Relaxed structures from a DFT study of interstitial W in BeO (P63mc)

They can include metastable forms and reference structures, such as a clean host or a free molecule. Learned potentials proposed many of the starting structures, and made any amorphous part.

A periodic cell (Be52O52W, charge +2, net moment 2 μB), relaxed in r2SCAN with forces of up to 0.29 eV/Å left:
105
Lattice="6.7271 6.991 0 -2.6908 9.3213 0 4.0363 2.3303 8.741" pbc="T T T"
Be 1.359 3.897 0.027
Be 0 6.199 0.021
Be 2.673 6.224 0.02
Be 1.36 8.549 0.027
Be 3.994 8.568 0.027
Be 0.052 10.886 0.035
Be 2.697 10.875 0.025
Be 5.368 10.889 0.025
Be 1.344 13.194 0.025
Be 4.029 13.171 0.032
W 6.721 6.999 0.632
O 1.34 3.876 1.667
O 4.032 3.891 1.675
O -0.005 6.227 1.652
O 2.691 6.211 1.657
O 1.343 8.546 1.668
O 4.047 8.547 1.673
O -0.005 10.87 1.694
O 2.692 10.878 1.681
O 5.388 10.872 1.66
O 4.032 13.219 1.677
O 5.364 6.236 1.957
O 6.73 8.519 1.993
O -1.336 8.569 1.958
Be 2.686 3.117 2.197
Be 1.338 5.444 2.185
Be 4.016 5.443 2.224
Be 0.01 7.76 2.224
Be 2.687 7.76 2.189
Be 1.354 10.09 2.199
Be 4.046 10.106 2.196
Be 6.725 10.105 2.224
Be 2.685 12.432 2.195
Be 5.394 12.429 2.193
Be 5.283 7.813 2.423
Be -1.258 10.139 2.432
Be 4.031 14.683 2.378
O 1.343 5.445 3.83
O 2.692 7.766 3.833
O 5.387 12.43 3.837
O 2.692 3.103 3.883
O 4.01 5.428 3.894
O 0.018 7.743 3.876
O 1.349 10.097 3.89
O 4.038 10.095 3.861
O 6.723 10.128 3.871
O 2.691 12.423 3.88
O 5.345 7.784 3.986
O 8.106 7.782 4.012
O 4.034 14.73 3.958
Be 4.033 3.903 4.338
Be 2.713 10.864 4.314
Be 1.315 3.916 4.352
Be 2.668 6.22 4.368
Be 5.375 6.209 4.413
Be 1.346 8.497 4.356
Be 4.003 8.536 4.415
Be 6.705 8.581 4.408
Be 0.013 10.884 4.393
Be 5.397 10.893 4.366
Be 4.073 13.194 4.391
Be 6.734 13.196 4.384
Be 5.4 15.497 4.41
O 2.668 6.232 6.02
O 1.339 8.502 5.997
O 4.017 8.517 6.044
O 6.69 8.567 6.049
O 5.408 10.883 6.015
O 8.046 10.911 5.99
O 4.08 13.2 6.012
O 6.727 13.199 6.043
O 5.378 15.493 6.048
O 4.042 3.915 6.065
O 5.4 6.219 6.053
O 9.402 8.536 6.111
O 2.724 10.848 6.082
Be 2.625 3.189 6.386
Be 1.354 9.996 6.384
Be 2.76 12.481 6.378
Be 4.029 5.573 6.492
Be 7.909 7.672 6.476
Be 4.192 10.011 6.48
Be 2.673 7.757 6.582
Be 5.369 7.761 6.59
Be 6.734 10.116 6.572
Be 5.41 12.425 6.577
Be 8.058 12.45 6.57
Be 4.04 14.738 6.582
Be 6.721 14.729 6.578
Be 9.264 8.491 7.843
Be 2.845 10.816 7.86
O 9.317 10.123 8.02
O 2.798 12.441 8.02
O 8.075 17.026 8.044
Be 4.046 4.031 8.059
O 7.999 7.725 8.14
O 4.113 10.058 8.14
O 6.726 5.419 8.236
O 4.032 5.526 8.151
O 2.676 7.776 8.228
O 5.38 7.767 8.23
O 6.73 10.108 8.222
O 5.396 12.426 8.232
O 8.074 12.431 8.226
O 6.727 14.756 8.232

A periodic cell (Be52O52W), relaxed in r2SCAN with forces of up to 0.22 eV/Å left:
105
Lattice="6.7271 6.991 0 -2.6908 9.3213 0 4.0363 2.3303 8.741" pbc="T T T"
O 5.057 6.472 1.538
O 3.764 8.718 1.544
O 6.375 8.67 1.531
O 1.337 3.831 1.64
O 4.043 3.951 1.642
O 2.595 6.225 1.642
O 1.318 8.567 1.647
O 0.139 10.934 1.601
O 5.359 10.878 1.625
O 2.688 10.957 1.626
O 4.064 13.082 1.602
O 0.007 6.149 1.65
O -1.167 8.42 1.652
Be 4.994 8.004 1.966
Be 2.716 3.133 2.182
Be 1.338 5.376 2.183
Be 3.989 5.507 2.175
Be 0.131 7.659 2.233
Be 2.607 7.781 2.173
Be 1.465 10.128 2.191
Be 6.688 10.064 2.175
Be 3.987 10.196 2.17
Be 5.429 12.326 2.196
Be 2.673 12.473 2.185
Be -0.778 9.946 2.263
Be 4.432 14.351 2.283
W 6.706 6.995 2.816
O 5.09 7.95 3.72
O 2.733 3.089 3.829
O 1.373 5.365 3.827
O 4.027 5.468 3.833
O 2.651 7.772 3.825
O 6.739 10.042 3.83
O 1.484 10.116 3.84
O 4.017 10.17 3.831
O 5.453 12.31 3.841
O 2.716 12.472 3.838
O 4.463 14.474 3.817
O 5.855 16.853 3.798
O 0.163 7.647 3.856
Be 1.358 3.826 4.356
Be 4.063 3.924 4.365
Be 2.67 6.213 4.354
Be 5.251 6.398 4.409
Be 1.373 8.546 4.384
Be 6.524 8.534 4.418
Be 3.892 8.642 4.37
Be 5.405 10.824 4.374
Be 0.135 10.873 4.397
Be 2.725 10.934 4.392
Be 4.112 13.105 4.415
Be 6.774 13.127 4.377
Be 5.566 15.421 4.469
O 4.038 3.9 6.013
O 2.674 6.228 6
O 5.359 6.239 6.011
O 6.692 8.543 6.016
O 1.341 8.567 6.038
O 3.999 8.569 6.016
O 9.43 8.556 6.024
O 5.37 10.864 6.02
O 8.056 10.87 5.997
O 4.033 13.188 6.047
O 6.721 13.194 6.02
O 2.684 10.9 6.051
O 5.404 15.521 6.053
Be 2.676 3.123 6.523
Be 4.017 5.451 6.537
Be 8.063 7.769 6.524
Be 6.709 10.096 6.537
Be 8.065 12.433 6.527
Be 4.032 14.768 6.529
Be 2.676 7.775 6.554
Be 5.351 7.779 6.568
Be 1.337 10.115 6.587
Be 4.024 10.108 6.565
Be 2.676 12.444 6.584
Be 5.386 12.418 6.56
Be 6.736 14.751 6.572
O 9.357 10.139 8.128
O 6.715 5.45 8.187
O 4.02 5.461 8.168
O 2.68 7.776 8.19
O 5.357 7.764 8.199
O 8.031 7.781 8.167
O 4.024 10.094 8.201
O 6.684 10.097 8.171
O 5.379 12.429 8.197
O 8.052 12.466 8.16
O 6.713 14.776 8.2
O 2.663 12.44 8.255
O 8.043 17.116 8.254
Be 3.956 3.911 8.713
Be 5.363 6.202 8.727
Be 4.022 8.534 8.734
Be 6.694 8.55 8.73
Be 9.34 8.608 8.717
Be 2.687 10.871 8.739
Be 5.358 10.881 8.73
Be 7.989 10.927 8.65
Be 4.041 13.229 8.708
Be 6.716 13.235 8.721
Be 9.405 13.212 8.718
Be 8.059 15.534 8.716
Be 5.367 15.57 8.723

A periodic cell (Be52O52W, charge +1, net moment 1 μB), relaxed in r2SCAN with forces of up to 0.15 eV/Å left:
105
Lattice="6.7271 6.991 0 -2.6908 9.3213 0 4.0363 2.3303 8.741" pbc="T T T"
Be 1.359 3.897 0.018
Be 0.007 6.193 0.016
Be 2.679 6.222 0.013
Be 1.367 8.546 0.023
Be 4.01 8.573 0.018
Be 0.029 10.883 0.022
Be 2.69 10.877 0.021
Be 5.37 10.891 0.019
Be 1.339 13.192 0.019
Be 4.031 13.171 0.02
W 6.715 6.989 0.64
O -0.001 6.219 1.649
O 1.342 3.882 1.659
O 4.03 3.886 1.667
O 2.694 6.213 1.652
O 1.343 8.541 1.662
O 4.041 8.549 1.666
O -0.005 10.869 1.681
O 2.688 10.875 1.672
O 5.384 10.876 1.655
O 4.031 13.209 1.671
O 5.36 6.207 2.011
O -1.334 8.54 2.014
O 6.729 8.557 2.016
Be 2.683 3.11 2.192
Be 1.343 5.443 2.182
Be 4.017 5.435 2.234
Be 0.009 7.754 2.233
Be 2.692 7.762 2.186
Be 1.346 10.088 2.194
Be 4.044 10.103 2.192
Be 6.725 10.114 2.229
Be 2.684 12.43 2.192
Be 5.39 12.429 2.189
Be 5.308 7.81 2.385
Be -1.283 10.133 2.394
Be 4.031 14.68 2.381
O 1.342 5.445 3.827
O 2.697 7.766 3.83
O 4.04 10.098 3.847
O 5.386 12.43 3.835
O 2.69 3.102 3.865
O 3.999 5.423 3.901
O 0.028 7.737 3.885
O 1.345 10.094 3.865
O 6.723 10.14 3.88
O 2.689 12.425 3.859
O 5.346 7.79 3.979
O 8.102 7.784 4.001
O 4.034 14.722 3.973
Be 4.031 3.895 4.347
Be 2.706 10.865 4.327
Be 1.323 3.914 4.352
Be 2.668 6.22 4.367
Be 5.373 6.212 4.398
Be 1.351 8.506 4.355
Be 4.009 8.544 4.409
Be 6.71 8.58 4.398
Be 0.012 10.881 4.395
Be 5.39 10.892 4.369
Be 4.064 13.188 4.394
Be 6.732 13.194 4.385
Be 5.402 15.505 4.399
O 4.043 3.914 6.037
O 2.667 6.233 6.016
O 5.399 6.226 6.045
O 1.343 8.499 5.986
O 4.017 8.528 6.041
O 6.7 8.571 6.045
O 2.721 10.854 6.02
O 5.397 10.884 6.017
O 8.042 10.912 5.983
O 4.079 13.198 6.011
O 6.725 13.197 6.04
O 5.384 15.504 6.045
O 9.408 8.542 6.082
Be 2.629 3.169 6.397
Be 1.364 10.014 6.394
Be 2.754 12.452 6.396
Be 4.032 5.555 6.482
Be 7.961 7.705 6.478
Be 4.134 10.046 6.486
Be 2.676 7.763 6.574
Be 5.375 7.771 6.577
Be 6.728 10.115 6.567
Be 5.402 12.424 6.577
Be 8.059 12.447 6.567
Be 4.042 14.744 6.57
Be 6.723 14.736 6.569
Be 9.306 8.483 8.016
O 9.315 10.178 8.004
O 2.789 12.475 8.006
O 8.088 16.964 8.003
Be 4.035 4.026 8.084
O 4.033 5.534 8.146
O 7.998 7.722 8.143
O 4.125 10.052 8.147
Be 2.814 10.796 8.1
O 6.726 5.424 8.227
O 2.684 7.771 8.222
O 5.384 7.768 8.223
O 6.737 10.108 8.22
O 5.391 12.424 8.229
O 8.069 12.443 8.221
O 6.722 14.752 8.226

A periodic cell (Be52O52W, charge +6), relaxed in HSE06:
105
Lattice="6.7271 6.991 0 -2.6908 9.3213 0 4.0363 2.3303 8.741" pbc="T T T"
Be 1.351 3.893 0.019
Be -0.004 6.204 0.01
Be 2.679 6.226 0.012
Be 1.343 8.545 0.017
Be 3.958 8.597 0.047
Be 2.691 10.872 0.025
Be 5.377 10.875 0.01
Be 1.347 13.201 0.022
Be 0.065 10.904 0.066
Be 4.037 13.122 0.057
W 6.7 6.999 0.791
O 1.349 3.874 1.685
O 4.037 3.893 1.726
O -0.009 6.223 1.655
O 2.698 6.218 1.659
O 1.323 8.547 1.688
O 4.015 8.562 1.682
O 2.682 10.876 1.735
O 5.395 10.864 1.66
O 4.025 13.175 1.715
O 5.393 6.231 1.821
O 6.728 8.513 1.824
O -1.387 8.563 1.824
O 0.022 10.883 1.758
Be 2.683 3.142 2.198
Be 3.929 5.413 2.242
Be 1.34 5.452 2.186
Be 0.09 7.692 2.244
Be 2.662 7.759 2.201
Be 1.374 10.07 2.189
Be 4.053 10.124 2.203
Be 6.728 10.217 2.241
Be 2.676 12.41 2.182
Be 5.42 12.399 2.209
Be 5.153 7.904 2.467
Be -1.165 10.189 2.464
Be 4.06 14.517 2.459
O 1.342 5.456 3.832
O 2.692 7.764 3.836
O 6.726 10.101 3.847
O 5.404 12.419 3.848
O 4.038 5.461 3.867
O -0.012 7.75 3.855
O 4.062 10.081 3.859
O 2.694 3.119 4.003
O 5.364 7.779 3.951
O 8.077 7.77 3.973
O 1.349 10.091 4.028
O 2.703 12.428 4.026
O 4.043 14.741 3.95
Be 2.762 10.833 4.231
Be 4.04 3.96 4.274
Be 1.254 3.961 4.365
Be 2.66 6.232 4.385
Be 1.341 8.414 4.374
Be 3.994 8.535 4.444
Be -0.031 10.87 4.371
Be 5.403 10.883 4.393
Be 4.164 13.21 4.435
Be 6.734 13.19 4.416
Be 5.384 6.225 4.453
Be 6.692 8.59 4.452
Be 5.406 15.494 4.461
Be 2.638 3.169 5.943
Be 1.367 10.024 5.883
Be 2.745 12.442 5.89
O 2.661 6.249 6.019
O 1.326 8.503 6.018
O 4.021 8.514 6.046
O 5.422 10.882 6.024
O 8.045 10.912 6.013
O 4.071 13.192 6.049
O 4.047 3.912 6.109
O 5.411 6.232 6.054
O 9.418 8.549 6.105
O 6.69 8.571 6.053
O 2.715 10.857 6.12
O 6.723 13.204 6.061
O 5.368 15.488 6.062
Be 4.024 5.684 6.517
Be 7.845 7.637 6.531
Be 4.238 9.991 6.513
Be 2.664 7.778 6.598
Be 5.369 7.774 6.609
Be 6.743 10.119 6.598
Be 5.412 12.418 6.606
Be 8.059 12.458 6.588
Be 4.029 14.725 6.617
Be 6.717 14.73 6.608
Be 4.066 4.015 7.724
Be 9.32 8.464 7.711
Be 2.803 10.814 7.733
O 4.036 5.486 8.137
O 8.038 7.74 8.141
O 4.082 10.079 8.14
O 2.67 7.782 8.238
O 5.382 7.767 8.239
O 6.745 10.109 8.238
O 8.074 12.424 8.243
O 6.723 5.412 8.265
O 9.494 10.058 8.261
O 2.628 12.388 8.3
O 5.37 12.429 8.265
O 6.731 14.767 8.265
O 8.072 17.165 8.288

A periodic cell (Be52O52W, charge +5, net moment 1 μB), relaxed in HSE06:
105
Lattice="6.7271 6.991 0 -2.6908 9.3213 0 4.0363 2.3303 8.741" pbc="T T T"
Be 1.355 3.897 0.025
Be 0 6.207 0.011
Be 2.682 6.224 0.013
Be 1.345 8.548 0.022
Be 3.973 8.596 0.032
Be 2.686 10.875 0.028
Be 5.379 10.875 0.011
Be 4.044 13.136 0.043
Be 1.341 13.189 0.025
Be 0.046 10.888 0.079
W 6.643 6.958 0.769
O 1.346 3.881 1.672
O 4.041 3.898 1.707
O -0.007 6.228 1.653
O 2.701 6.217 1.659
O 1.331 8.55 1.685
O 4.035 8.568 1.669
O 0.008 10.873 1.745
O 2.679 10.886 1.732
O 5.396 10.865 1.658
O 4.037 13.182 1.711
O 5.37 6.233 1.823
O 6.739 8.52 1.884
O -1.38 8.579 1.877
Be 2.681 3.132 2.208
Be 1.339 5.449 2.189
Be 3.941 5.414 2.249
Be 0.059 7.722 2.228
Be 2.675 7.76 2.196
Be 1.354 10.08 2.2
Be 4.048 10.132 2.194
Be 6.739 10.176 2.23
Be 2.676 12.429 2.18
Be 5.426 12.395 2.202
Be 5.239 7.997 2.459
Be -1.22 10.176 2.453
Be 4.162 14.535 2.453
O 1.344 5.449 3.837
O 2.692 7.768 3.832
O 5.399 12.424 3.845
O 2.687 3.122 3.897
O 4.029 5.45 3.877
O -0.008 7.747 3.857
O 4.06 10.085 3.853
O 6.731 10.11 3.858
O 5.362 7.784 3.955
O 8.085 7.781 3.995
O 1.343 10.098 4.008
O 2.69 12.429 4.037
O 4.044 14.74 3.951
Be 2.751 10.83 4.231
Be 3.986 3.942 4.309
Be 1.306 3.93 4.37
Be 2.659 6.231 4.378
Be 5.38 6.222 4.434
Be 1.339 8.432 4.359
Be 3.997 8.532 4.434
Be 6.705 8.592 4.447
Be -0.035 10.918 4.38
Be 5.412 10.886 4.385
Be 4.152 13.214 4.428
Be 6.739 13.189 4.406
Be 5.411 15.509 4.453
Be 1.359 10.023 5.937
Be 2.736 12.441 5.874
O 2.658 6.248 6.017
O 5.407 6.232 6.047
O 1.326 8.498 6.007
O 4.018 8.516 6.041
O 5.417 10.884 6.021
O 8.054 10.905 6.018
O 4.067 13.191 6.045
O 4.041 3.915 6.115
O 9.406 8.541 6.105
O 6.683 8.573 6.056
O 2.717 10.854 6.112
O 6.719 13.201 6.057
O 5.366 15.485 6.061
Be 2.615 3.168 6.371
Be 4.021 5.669 6.506
Be 7.85 7.644 6.513
Be 4.23 9.995 6.508
Be 2.665 7.775 6.593
Be 5.367 7.772 6.603
Be 6.736 10.122 6.591
Be 5.405 12.418 6.605
Be 8.053 12.459 6.581
Be 4.026 14.723 6.612
Be 6.715 14.726 6.601
Be 9.342 8.386 7.719
Be 2.797 10.81 7.745
Be 4.127 4.026 7.753
O 4.042 5.496 8.136
O 8.031 7.725 8.137
O 4.086 10.079 8.135
O 9.46 10.076 8.11
O 2.678 7.776 8.233
O 5.384 7.77 8.233
O 6.745 10.11 8.236
O 8.071 12.43 8.238
O 8.078 17.106 8.211
O 6.716 5.402 8.258
O 2.624 12.375 8.297
O 5.367 12.428 8.26
O 6.731 14.763 8.258

A periodic cell (Be52O52W, charge +4, net moment 2 μB), relaxed in HSE06:
105
Lattice="6.7271 6.991 0 -2.6908 9.3213 0 4.0363 2.3303 8.741" pbc="T T T"
Be 1.355 3.896 0.027
Be 0.001 6.197 0.022
Be 2.673 6.224 0.021
Be 1.359 8.549 0.028
Be 3.976 8.591 0.04
Be 2.691 10.873 0.029
Be 5.368 10.886 0.021
Be 1.342 13.191 0.028
Be 0.068 10.903 0.061
Be 4.03 13.129 0.051
W 6.72 6.994 0.717
O 1.344 3.876 1.67
O 4.037 3.893 1.685
O -0.004 6.225 1.656
O 2.703 6.215 1.659
O 1.334 8.544 1.671
O 4.043 8.549 1.673
O 0.003 10.872 1.708
O 2.691 10.875 1.689
O 5.392 10.869 1.659
O 4.032 13.203 1.688
O 5.402 6.218 1.882
O 6.749 8.517 1.897
O -1.368 8.567 1.911
Be 2.688 3.128 2.206
Be 1.343 5.445 2.19
Be 3.982 5.422 2.235
Be 0.043 7.733 2.235
Be 2.674 7.76 2.198
Be 1.366 10.082 2.209
Be 4.046 10.117 2.203
Be 6.731 10.156 2.23
Be 2.679 12.416 2.205
Be 5.407 12.415 2.204
Be 5.242 7.856 2.424
Be 4.047 14.597 2.431
Be -1.212 10.166 2.45
O 1.343 5.445 3.833
O 2.691 7.769 3.834
O 5.389 12.427 3.845
O 2.699 3.108 3.902
O 4.028 5.44 3.883
O 0.007 7.752 3.868
O 1.348 10.099 3.905
O 4.043 10.094 3.863
O 6.729 10.111 3.858
O 2.69 12.423 3.904
O 5.36 7.781 3.955
O 8.097 7.78 3.999
O 4.036 14.727 3.965
Be 4.037 3.912 4.308
Be 2.718 10.856 4.29
Be 1.314 3.921 4.354
Be 2.662 6.228 4.365
Be 5.381 6.216 4.428
Be 1.345 8.497 4.36
Be 4 8.54 4.416
Be 6.705 8.585 4.428
Be 0.013 10.885 4.382
Be 5.4 10.889 4.37
Be 4.082 13.178 4.412
Be 6.733 13.195 4.391
Be 5.405 15.495 4.433
O 2.659 6.248 6.012
O 5.409 6.234 6.05
O 1.33 8.509 6.01
O 4.022 8.513 6.038
O 6.686 8.571 6.049
O 5.419 10.884 6.016
O 8.048 10.908 6.004
O 4.07 13.192 6.038
O 6.723 13.201 6.047
O 4.04 3.926 6.112
O 9.396 8.538 6.118
O 2.723 10.849 6.115
O 5.371 15.488 6.054
Be 2.615 3.169 6.33
Be 1.348 10.005 6.329
Be 2.76 12.459 6.327
Be 4.025 5.662 6.489
Be 7.872 7.653 6.495
Be 4.226 9.995 6.488
Be 2.668 7.77 6.58
Be 5.371 7.772 6.598
Be 6.735 10.119 6.581
Be 5.415 12.421 6.587
Be 8.055 12.457 6.571
Be 4.037 14.734 6.595
Be 6.716 14.725 6.587
Be 4.034 4.052 7.777
Be 9.272 8.468 7.769
Be 2.833 10.785 7.784
O 4.029 5.516 8.138
O 8.009 7.727 8.14
O 4.106 10.064 8.139
O 9.421 10.099 8.086
O 2.668 12.415 8.1
O 8.066 17.101 8.094
O 6.718 5.411 8.243
O 2.672 7.784 8.227
O 5.38 7.767 8.233
O 6.747 10.108 8.228
O 5.375 12.426 8.241
O 8.074 12.429 8.227
O 6.727 14.763 8.241

A periodic cell (Be52O52W, charge +3, net moment 3 μB), relaxed in HSE06:
105
Lattice="6.7271 6.991 0 -2.6908 9.3213 0 4.0363 2.3303 8.741" pbc="T T T"
Be 1.357 3.894 0.027
Be -0.001 6.198 0.022
Be 2.675 6.224 0.023
Be 1.359 8.55 0.029
Be 3.991 8.582 0.038
Be 0.05 10.894 0.049
Be 2.692 10.873 0.031
Be 5.368 10.884 0.023
Be 4.03 13.149 0.043
Be 1.344 13.191 0.029
W 6.724 6.988 0.665
O 1.342 3.876 1.667
O 4.035 3.89 1.683
O -0.005 6.225 1.653
O 2.701 6.213 1.659
O 1.336 8.544 1.669
O 4.048 8.544 1.676
O -0.008 10.868 1.704
O 2.689 10.875 1.688
O 5.388 10.87 1.659
O 4.03 13.213 1.686
O 5.396 6.225 1.941
O 6.731 8.519 1.942
O -1.367 8.558 1.943
Be 2.685 3.121 2.201
Be 1.342 5.444 2.186
Be 4.012 5.437 2.226
Be 0.017 7.748 2.226
Be 2.683 7.761 2.193
Be 1.354 10.085 2.204
Be 4.046 10.107 2.2
Be 6.727 10.121 2.221
Be 2.684 12.424 2.201
Be 5.4 12.422 2.197
Be 5.279 7.827 2.427
Be -1.256 10.148 2.44
Be 4.034 14.644 2.426
O 1.342 5.446 3.83
O 2.692 7.769 3.834
O 5.388 12.427 3.841
O 2.697 3.106 3.898
O 4.02 5.435 3.894
O 0.011 7.748 3.872
O 1.347 10.099 3.9
O 4.041 10.096 3.864
O 6.727 10.118 3.864
O 2.689 12.423 3.899
O 5.353 7.786 3.978
O 8.097 7.781 4.008
O 4.036 14.724 3.978
Be 4.035 3.909 4.316
Be 2.715 10.859 4.299
Be 1.314 3.92 4.351
Be 2.664 6.225 4.363
Be 5.38 6.216 4.421
Be 1.344 8.496 4.356
Be 4.002 8.539 4.415
Be 6.704 8.585 4.422
Be 0.011 10.882 4.384
Be 5.401 10.89 4.367
Be 4.08 13.183 4.406
Be 6.732 13.196 4.386
Be 5.403 15.497 4.425
O 2.66 6.244 6.014
O 1.333 8.503 6.001
O 4.019 8.515 6.043
O 5.414 10.885 6.016
O 8.045 10.91 5.997
O 4.079 13.196 6.029
O 6.725 13.201 6.046
O 4.042 3.925 6.108
O 5.409 6.233 6.053
O 9.398 8.539 6.12
O 6.689 8.574 6.053
O 2.725 10.85 6.106
O 5.378 15.493 6.054
Be 2.609 3.173 6.359
Be 1.349 9.995 6.36
Be 2.773 12.464 6.36
Be 4.027 5.646 6.487
Be 7.889 7.664 6.49
Be 4.214 10.002 6.487
Be 2.668 7.766 6.581
Be 5.373 7.772 6.596
Be 6.733 10.12 6.58
Be 5.415 12.424 6.585
Be 8.055 12.455 6.571
Be 4.043 14.739 6.59
Be 6.718 14.726 6.584
Be 4.04 4.043 7.796
Be 9.282 8.469 7.795
Be 2.828 10.792 7.799
O 4.031 5.514 8.138
O 8.009 7.729 8.141
O 4.107 10.064 8.137
O 9.384 10.126 8.051
O 2.724 12.442 8.058
O 8.073 17.049 8.055
O 6.723 5.417 8.24
O 2.674 7.778 8.227
O 5.38 7.768 8.233
O 6.743 10.109 8.227
O 5.381 12.426 8.238
O 8.073 12.431 8.225
O 6.727 14.758 8.238

A periodic cell (Be52O52W, charge +2, net moment 2 μB), relaxed in HSE06:
105
Lattice="6.7271 6.991 0 -2.6908 9.3213 0 4.0363 2.3303 8.741" pbc="T T T"
Be 1.358 3.898 0.026
Be 0 6.201 0.019
Be 2.673 6.222 0.017
Be 1.361 8.55 0.026
Be 3.992 8.571 0.027
Be 0.05 10.886 0.036
Be 2.696 10.876 0.028
Be 5.367 10.891 0.024
Be 1.342 13.192 0.025
Be 4.03 13.168 0.034
W 6.722 7 0.639
O 1.342 3.875 1.666
O 4.034 3.892 1.675
O -0.004 6.225 1.651
O 2.694 6.214 1.654
O 1.341 8.547 1.667
O 4.044 8.547 1.673
O -0.003 10.87 1.695
O 2.691 10.877 1.683
O 5.388 10.871 1.661
O 4.03 13.215 1.677
O 5.371 6.233 1.959
O 6.731 8.517 1.992
O -1.342 8.567 1.963
Be 2.687 3.117 2.199
Be 1.341 5.444 2.183
Be 4.017 5.443 2.228
Be 0.009 7.759 2.227
Be 2.685 7.762 2.19
Be 1.353 10.09 2.204
Be 4.045 10.104 2.199
Be 6.727 10.106 2.227
Be 2.685 12.431 2.2
Be 5.394 12.429 2.193
Be 5.289 7.81 2.415
Be -1.262 10.136 2.43
Be 4.032 14.685 2.377
O 1.342 5.444 3.828
O 2.692 7.765 3.834
O 5.39 12.428 3.837
O 2.694 3.103 3.884
O 4.011 5.429 3.893
O 0.02 7.744 3.877
O 1.349 10.099 3.893
O 4.039 10.097 3.863
O 6.725 10.127 3.872
O 2.69 12.422 3.882
O 5.345 7.783 3.983
O 8.104 7.78 4.014
O 4.034 14.728 3.961
Be 4.033 3.902 4.343
Be 2.712 10.864 4.319
Be 1.32 3.915 4.351
Be 2.668 6.219 4.367
Be 5.375 6.208 4.413
Be 1.348 8.501 4.358
Be 4.003 8.538 4.412
Be 6.705 8.58 4.407
Be 0.013 10.884 4.395
Be 5.397 10.892 4.367
Be 4.072 13.191 4.39
Be 6.734 13.196 4.384
Be 5.401 15.496 4.41
O 2.667 6.233 6.018
O 1.338 8.498 5.999
O 4.018 8.515 6.041
O 6.689 8.568 6.046
O 5.41 10.884 6.015
O 8.042 10.911 5.988
O 4.083 13.2 6.012
O 6.727 13.198 6.042
O 5.378 15.493 6.048
O 4.042 3.918 6.065
O 5.401 6.221 6.052
O 9.401 8.535 6.115
O 2.724 10.849 6.093
Be 2.627 3.189 6.387
Be 1.352 9.996 6.389
Be 2.758 12.484 6.383
Be 4.029 5.571 6.492
Be 7.912 7.674 6.48
Be 4.191 10.011 6.483
Be 2.674 7.757 6.58
Be 5.37 7.763 6.586
Be 6.733 10.115 6.571
Be 5.41 12.425 6.578
Be 8.059 12.449 6.569
Be 4.04 14.738 6.581
Be 6.719 14.727 6.579
Be 9.274 8.497 7.834
Be 2.835 10.82 7.843
Be 4.038 4.022 8.047
O 9.32 10.126 8.019
O 2.79 12.444 8.021
O 8.076 17.025 8.045
O 4.031 5.528 8.148
O 8.001 7.724 8.136
O 4.113 10.062 8.136
O 6.724 5.42 8.234
O 2.677 7.777 8.225
O 5.379 7.767 8.227
O 6.731 10.106 8.222
O 5.395 12.426 8.233
O 8.073 12.433 8.225
O 6.726 14.758 8.232

A periodic cell (Be52O52W, charge +1, net moment 1 μB), relaxed in HSE06:
105
Lattice="6.7271 6.991 0 -2.6908 9.3213 0 4.0363 2.3303 8.741" pbc="T T T"
Be 1.359 3.896 0.018
Be 0.007 6.194 0.016
Be 2.679 6.222 0.013
Be 1.366 8.547 0.024
Be 4.01 8.573 0.016
Be 0.029 10.883 0.021
Be 2.69 10.876 0.022
Be 5.369 10.89 0.019
Be 1.34 13.192 0.019
Be 4.032 13.17 0.019
W 6.715 6.991 0.642
O 1.342 3.881 1.66
O 4.03 3.887 1.668
O -0.002 6.22 1.651
O 2.696 6.212 1.653
O 1.342 8.541 1.663
O 4.042 8.548 1.665
O -0.005 10.868 1.681
O 2.688 10.875 1.673
O 5.385 10.876 1.656
O 4.031 13.21 1.671
O 5.368 6.211 2.007
O -1.34 8.544 2.012
O 6.729 8.55 2.013
Be 2.683 3.11 2.192
Be 1.343 5.443 2.18
Be 4.021 5.437 2.235
Be 0.006 7.756 2.235
Be 2.693 7.762 2.185
Be 1.345 10.088 2.195
Be 4.044 10.102 2.191
Be 6.725 10.11 2.231
Be 2.685 12.431 2.192
Be 5.389 12.43 2.188
Be 5.311 7.809 2.388
Be -1.286 10.132 2.398
Be 4.032 14.683 2.385
O 1.342 5.446 3.826
O 2.696 7.766 3.829
O 4.041 10.097 3.847
O 5.387 12.429 3.834
O 2.69 3.103 3.867
O 3.999 5.424 3.899
O 0.029 7.736 3.884
O 1.346 10.094 3.866
O 6.723 10.14 3.878
O 2.689 12.425 3.86
O 5.346 7.789 3.982
O 8.101 7.784 4.004
O 4.034 14.722 3.976
Be 4.032 3.895 4.348
Be 2.707 10.864 4.327
Be 1.323 3.914 4.352
Be 2.668 6.221 4.368
Be 5.372 6.212 4.399
Be 1.351 8.506 4.355
Be 4.01 8.544 4.409
Be 6.71 8.581 4.399
Be 0.012 10.881 4.394
Be 5.39 10.891 4.37
Be 4.064 13.188 4.394
Be 6.732 13.194 4.386
Be 5.402 15.505 4.4
O 4.042 3.914 6.039
O 2.667 6.233 6.016
O 5.398 6.226 6.045
O 1.343 8.499 5.986
O 4.017 8.528 6.041
O 6.699 8.571 6.045
O 2.721 10.854 6.019
O 5.397 10.884 6.017
O 8.041 10.912 5.983
O 4.079 13.198 6.011
O 6.725 13.197 6.041
O 5.384 15.504 6.045
O 9.409 8.542 6.083
Be 2.628 3.169 6.398
Be 1.365 10.015 6.396
Be 2.755 12.451 6.398
Be 4.032 5.554 6.484
Be 7.962 7.706 6.481
Be 4.131 10.047 6.488
Be 2.676 7.763 6.573
Be 5.375 7.772 6.577
Be 6.727 10.115 6.566
Be 5.401 12.424 6.576
Be 8.059 12.446 6.566
Be 4.042 14.744 6.57
Be 6.723 14.737 6.569
Be 9.31 8.485 8.005
O 9.32 10.173 8.003
O 2.783 12.47 8.007
O 8.088 16.972 8.004
Be 4.034 4.021 8.072
O 4.033 5.533 8.143
O 7.999 7.723 8.141
O 4.125 10.052 8.145
Be 2.812 10.797 8.097
O 6.726 5.424 8.227
O 2.684 7.77 8.222
O 5.384 7.767 8.223
O 6.736 10.108 8.219
O 5.39 12.424 8.229
O 8.068 12.442 8.22
O 6.723 14.752 8.226
